Relaxed structures: Zr4CN3

In Zr4CN3, every N atom was replaced by B or O. Each began in the structure of Zr4CN3, and the atoms and the lattice relaxed within its symmetry.

Zr4CN3 (P2/m), relaxed in N12 (VASP):
{"group": "P2/m", "cell": {"a": 5.449, "b": 3.179, "c": 5.498, "beta": 90.1}, "sites": [["C", "1d", 0.5, 0, 0], ["N", "1a", 0, 0, 0], ["N", "1f", 0, 0.5, 0.5], ["N", "1h", 0.5, 0.5, 0.5], ["Zr", "2m", 0.2523, 0, 0.6673], ["Zr", "2n", 0.2543, 0.5, 0.1664]]}

Zr4CN3 (P2/m), relaxed in r2SCAN+SOC (our DFT code):
{"group": "P2/m", "cell": {"a": 5.52, "b": 3.212, "c": 5.554, "beta": 90.09}, "sites": [["C", "1d", 0.5, 0, 0], ["N", "1a", 0, 0, 0], ["N", "1f", 0, 0.5, 0.5], ["N", "1h", 0.5, 0.5, 0.5], ["Zr", "2m", 0.2524, 0, 0.6673], ["Zr", "2n", 0.2539, 0.5, 0.1666]]}

Zr4CN3 (P2/m), relaxed in HSE06 (our DFT code):
{"group": "P2/m", "cell": {"a": 5.487, "b": 3.199, "c": 5.53, "beta": 90.11}, "sites": [["C", "1d", 0.5, 0, 0], ["N", "1a", 0, 0, 0], ["N", "1f", 0, 0.5, 0.5], ["N", "1h", 0.5, 0.5, 0.5], ["Zr", "2m", 0.2533, 0, 0.6671], ["Zr", "2n", 0.2541, 0.5, 0.1668]]}

Zr4CN3 (P2/m), relaxed in WC (SIESTA):
{"group": "P2/m", "cell": {"a": 5.5, "b": 3.198, "c": 5.531, "beta": 90.06}, "sites": [["C", "1d", 0.5, 0, 0], ["N", "1a", 0, 0, 0], ["N", "1f", 0, 0.5, 0.5], ["N", "1h", 0.5, 0.5, 0.5], ["Zr", "2m", 0.2517, 0, 0.6671], ["Zr", "2n", 0.253, 0.5, 0.1667]]}

Zr4CB3 (P2/m), unstable to distortion according to a learned potential, relaxed in PBEsol (our DFT code):
{"group": "P2/m", "cell": {"a": 5.241, "b": 3.493, "c": 6.066, "beta": 90.09}, "sites": [["B", "1a", 0, 0, 0], ["B", "1f", 0, 0.5, 0.5], ["B", "1h", 0.5, 0.5, 0.5], ["C", "1d", 0.5, 0, 0], ["Zr", "2m", 0.2526, 0, 0.6726], ["Zr", "2n", 0.2585, 0.5, 0.161]]}

Zr4CB3 (P2/m), unstable to distortion according to a learned potential, relaxed in r2SCAN+SOC (our DFT code):
{"group": "P2/m", "cell": {"a": 5.286, "b": 3.528, "c": 6.135, "beta": 90.09}, "sites": [["B", "1a", 0, 0, 0], ["B", "1f", 0, 0.5, 0.5], ["B", "1h", 0.5, 0.5, 0.5], ["C", "1d", 0.5, 0, 0], ["Zr", "2m", 0.2513, 0, 0.6724], ["Zr", "2n", 0.2577, 0.5, 0.1614]]}

Zr4CB3 (P2/m), unstable to distortion according to a learned potential, relaxed in HSE06 (our DFT code):
{"group": "P2/m", "cell": {"a": 5.229, "b": 3.526, "c": 6.126, "beta": 90.06}, "sites": [["B", "1a", 0, 0, 0], ["B", "1f", 0, 0.5, 0.5], ["B", "1h", 0.5, 0.5, 0.5], ["C", "1d", 0.5, 0, 0], ["Zr", "2m", 0.2508, 0, 0.6707], ["Zr", "2n", 0.2579, 0.5, 0.1629]]}

Zr4CO3 (P2/m), relaxed in PBEsol (our DFT code):
{"group": "P2/m", "cell": {"a": 5.422, "b": 3.143, "c": 5.645, "beta": 90.07}, "sites": [["C", "1c", 0, 0, 0.5], ["O", "1a", 0, 0, 0], ["O", "1e", 0.5, 0.5, 0], ["O", "1h", 0.5, 0.5, 0.5], ["Zr", "2m", 0.3278, 0, 0.2523], ["Zr", "2n", 0.1632, 0.5, 0.7404]]}

Zr4CO3 (P2/m), relaxed in N12 (VASP):
{"group": "P2/m", "cell": {"a": 5.416, "b": 3.137, "c": 5.632, "beta": 90.1}, "sites": [["C", "1c", 0, 0, 0.5], ["O", "1a", 0, 0, 0], ["O", "1e", 0.5, 0.5, 0], ["O", "1h", 0.5, 0.5, 0.5], ["Zr", "2m", 0.3265, 0, 0.2528], ["Zr", "2n", 0.1627, 0.5, 0.7389]]}

Zr4CO3 (P2/m), relaxed in r2SCAN+SOC (our DFT code):
{"group": "P2/m", "cell": {"a": 5.456, "b": 3.161, "c": 5.722, "beta": 90.13}, "sites": [["C", "1c", 0, 0, 0.5], ["O", "1a", 0, 0, 0], ["O", "1e", 0.5, 0.5, 0], ["O", "1h", 0.5, 0.5, 0.5], ["Zr", "2m", 0.3268, 0, 0.2528], ["Zr", "2n", 0.1626, 0.5, 0.7393]]}

Zr4CO3 (P2/m), relaxed in HSE06 (our DFT code):
{"group": "P2/m", "cell": {"a": 5.443, "b": 3.153, "c": 5.662, "beta": 90.19}, "sites": [["C", "1c", 0, 0, 0.5], ["O", "1a", 0, 0, 0], ["O", "1e", 0.5, 0.5, 0], ["O", "1h", 0.5, 0.5, 0.5], ["Zr", "2m", 0.3266, 0, 0.2521], ["Zr", "2n", 0.1628, 0.5, 0.7394]]}

Zr4CO3 (P2/m), relaxed in WC (SIESTA):
{"group": "P2/m", "cell": {"a": 5.441, "b": 3.154, "c": 5.673, "beta": 90.11}, "sites": [["C", "1c", 0, 0, 0.5], ["O", "1a", 0, 0, 0], ["O", "1e", 0.5, 0.5, 0], ["O", "1h", 0.5, 0.5, 0.5], ["Zr", "2m", 0.3273, 0, 0.2524], ["Zr", "2n", 0.1633, 0.5, 0.74]]}

Zr4CO3 (P2/m), held on the lattice of Zr4CN3, relaxed in r2SCAN (our DFT code):
{"group": "P2/m", "cell": {"a": 5.52, "b": 3.213, "c": 5.555, "beta": 90.09}, "sites": [["C", "1d", 0.5, 0, 0], ["O", "1a", 0, 0, 0], ["O", "1f", 0, 0.5, 0.5], ["O", "1h", 0.5, 0.5, 0.5], ["Zr", "2m", 0.2508, 0, 0.6738], ["Zr", "2n", 0.2589, 0.5, 0.1626]]}

Zr4CO3 (P2/m), held on the lattice of Zr4CN3, relaxed in PBEsol (our DFT code):
{"group": "P2/m", "cell": {"a": 5.471, "b": 3.189, "c": 5.514, "beta": 90.08}, "sites": [["C", "1d", 0.5, 0, 0], ["O", "1a", 0, 0, 0], ["O", "1f", 0, 0.5, 0.5], ["O", "1h", 0.5, 0.5, 0.5], ["Zr", "2m", 0.2507, 0, 0.673], ["Zr", "2n", 0.2579, 0.5, 0.163]]}

Zr4CO3 (P2/m), held on the lattice of Zr4CN3, relaxed in r2SCAN+SOC (our DFT code):
{"group": "P2/m", "cell": {"a": 5.52, "b": 3.212, "c": 5.554, "beta": 90.09}, "sites": [["C", "1d", 0.5, 0, 0], ["O", "1a", 0, 0, 0], ["O", "1f", 0, 0.5, 0.5], ["O", "1h", 0.5, 0.5, 0.5], ["Zr", "2m", 0.2507, 0, 0.6738], ["Zr", "2n", 0.2589, 0.5, 0.1625]]}

Zr4CO3 (P2/m), held on the lattice of Zr4CN3, relaxed in HSE06 (our DFT code):
{"group": "P2/m", "cell": {"a": 5.488, "b": 3.198, "c": 5.529, "beta": 90.11}, "sites": [["C", "1d", 0.5, 0, 0], ["O", "1a", 0, 0, 0], ["O", "1f", 0, 0.5, 0.5], ["O", "1h", 0.5, 0.5, 0.5], ["Zr", "2m", 0.2503, 0, 0.6736], ["Zr", "2n", 0.259, 0.5, 0.1628]]}
